Relaxed structures: GaS

Biaxial strain was applied to GaS in the (0001) plane. Positive strain is tensile. The atoms and the rest of the lattice relaxed, so that the only stress is the imposed one.

GaS (P-6m2), relaxed in PBE+D3(BJ) (VASP):
{"group": "P-6m2", "cell": {"a": 3.588, "c": 15.345}, "sites": [["Ga", "2g", 0, 0, 0.0797], ["Ga", "2i", "2/3", "1/3", 0.4203], ["S", "2h", "1/3", "2/3", 0.3493], ["S", "2i", "2/3", "1/3", 0.1507]]}

GaS (P-6m2), relaxed in LDA (GPAW):
{"group": "P-6m2", "cell": {"a": 3.557, "c": 15.131}, "sites": [["Ga", "2g", 0, 0, 0.0799], ["Ga", "2i", "2/3", "1/3", 0.4201], ["S", "2h", "1/3", "2/3", 0.348], ["S", "2i", "2/3", "1/3", 0.152]]}

GaS (P-6m2), relaxed in r2SCAN+D3(BJ) (GPAW):
{"group": "P-6m2", "cell": {"a": 3.59, "c": 15.515}, "sites": [["Ga", "2g", 0, 0, 0.0785], ["Ga", "2i", "2/3", "1/3", 0.4215], ["S", "2h", "1/3", "2/3", 0.352], ["S", "2i", "2/3", "1/3", 0.148]]}

GaS (P-6m2), -1.5% biaxial strain in the (0001) plane, relaxed in PBE+D3(BJ) (VASP):
{"group": "P-6m2", "cell": {"a": 3.535, "c": 15.462}, "sites": [["Ga", "2g", 0, 0, 0.0791], ["Ga", "2i", "2/3", "1/3", 0.4209], ["S", "2h", "1/3", "2/3", 0.3488], ["S", "2i", "2/3", "1/3", 0.1511]]}

GaS (P-6m2), -1.5% biaxial strain in the (0001) plane, relaxed in LDA (GPAW):
{"group": "P-6m2", "cell": {"a": 3.504, "c": 15.294}, "sites": [["Ga", "2g", 0, 0, 0.079], ["Ga", "2i", "2/3", "1/3", 0.421], ["S", "2h", "1/3", "2/3", 0.3478], ["S", "2i", "2/3", "1/3", 0.1522]]}

GaS (P-6m2), -1.5% biaxial strain in the (0001) plane, relaxed in r2SCAN+D3(BJ) (GPAW):
{"group": "P-6m2", "cell": {"a": 3.536, "c": 15.654}, "sites": [["Ga", "2g", 0, 0, 0.0778], ["Ga", "2i", "2/3", "1/3", 0.4222], ["S", "2h", "1/3", "2/3", 0.3517], ["S", "2i", "2/3", "1/3", 0.1483]]}

GaS (P-6m2), +1.5% biaxial strain in the (0001) plane, relaxed in PBE+D3(BJ) (VASP):
{"group": "P-6m2", "cell": {"a": 3.642, "c": 15.197}, "sites": [["Ga", "2g", 0, 0, 0.0806], ["Ga", "2i", "2/3", "1/3", 0.4194], ["S", "2h", "1/3", "2/3", 0.3495], ["S", "2i", "2/3", "1/3", 0.1505]]}

GaS (P-6m2), +1.5% biaxial strain in the (0001) plane, relaxed in LDA (GPAW):
{"group": "P-6m2", "cell": {"a": 3.61, "c": 14.963}, "sites": [["Ga", "2g", 0, 0, 0.0808], ["Ga", "2i", "2/3", "1/3", 0.4192], ["S", "2h", "1/3", "2/3", 0.3481], ["S", "2i", "2/3", "1/3", 0.1519]]}

GaS (P-6m2), +1.5% biaxial strain in the (0001) plane, relaxed in r2SCAN+D3(BJ) (GPAW):
{"group": "P-6m2", "cell": {"a": 3.644, "c": 15.372}, "sites": [["Ga", "2g", 0, 0, 0.0792], ["Ga", "2i", "2/3", "1/3", 0.4208], ["S", "2h", "1/3", "2/3", 0.3524], ["S", "2i", "2/3", "1/3", 0.1476]]}

GaS (P-6m2), +3% biaxial strain in the (0001) plane, relaxed in PBE+D3(BJ) (VASP):
{"group": "P-6m2", "cell": {"a": 3.696, "c": 15.048}, "sites": [["Ga", "2g", 0, 0, 0.0814], ["Ga", "2i", "2/3", "1/3", 0.4186], ["S", "2h", "1/3", "2/3", 0.3497], ["S", "2i", "2/3", "1/3", 0.1503]]}

GaS (P-6m2), +3% biaxial strain in the (0001) plane, relaxed in LDA (GPAW):
{"group": "P-6m2", "cell": {"a": 3.664, "c": 14.788}, "sites": [["Ga", "2g", 0, 0, 0.0818], ["Ga", "2i", "2/3", "1/3", 0.4182], ["S", "2h", "1/3", "2/3", 0.3482], ["S", "2i", "2/3", "1/3", 0.1518]]}

GaS (P-6m2), +3% biaxial strain in the (0001) plane, relaxed in r2SCAN+D3(BJ) (GPAW):
{"group": "P-6m2", "cell": {"a": 3.697, "c": 15.222}, "sites": [["Ga", "2g", 0, 0, 0.08], ["Ga", "2i", "2/3", "1/3", 0.4199], ["S", "2h", "1/3", "2/3", 0.3527], ["S", "2i", "2/3", "1/3", 0.1473]]}

GaS (P-6m2), +3% biaxial strain in the (0001) plane, other dimensions held, relaxed in PBE+D3(BJ) (VASP):
{"group": "P-6m2", "cell": {"a": 3.696, "c": 15.345}, "sites": [["Ga", "2g", 0, 0, 0.08], ["Ga", "2i", "2/3", "1/3", 0.42], ["S", "2h", "1/3", "2/3", 0.3521], ["S", "2i", "2/3", "1/3", 0.1479]]}

GaS (P-6m2), +3% biaxial strain in the (0001) plane, other dimensions held, relaxed in LDA (GPAW):
{"group": "P-6m2", "cell": {"a": 3.664, "c": 15.131}, "sites": [["Ga", "2g", 0, 0, 0.0801], ["Ga", "2i", "2/3", "1/3", 0.4199], ["S", "2h", "1/3", "2/3", 0.3511], ["S", "2i", "2/3", "1/3", 0.1489]]}

GaS (P-6m2), +3% biaxial strain in the (0001) plane, other dimensions held, relaxed in r2SCAN+D3(BJ) (GPAW):
{"group": "P-6m2", "cell": {"a": 3.697, "c": 15.518}, "sites": [["Ga", "2g", 0, 0, 0.0787], ["Ga", "2i", "2/3", "1/3", 0.4213], ["S", "2h", "1/3", "2/3", 0.3551], ["S", "2i", "2/3", "1/3", 0.145]]}
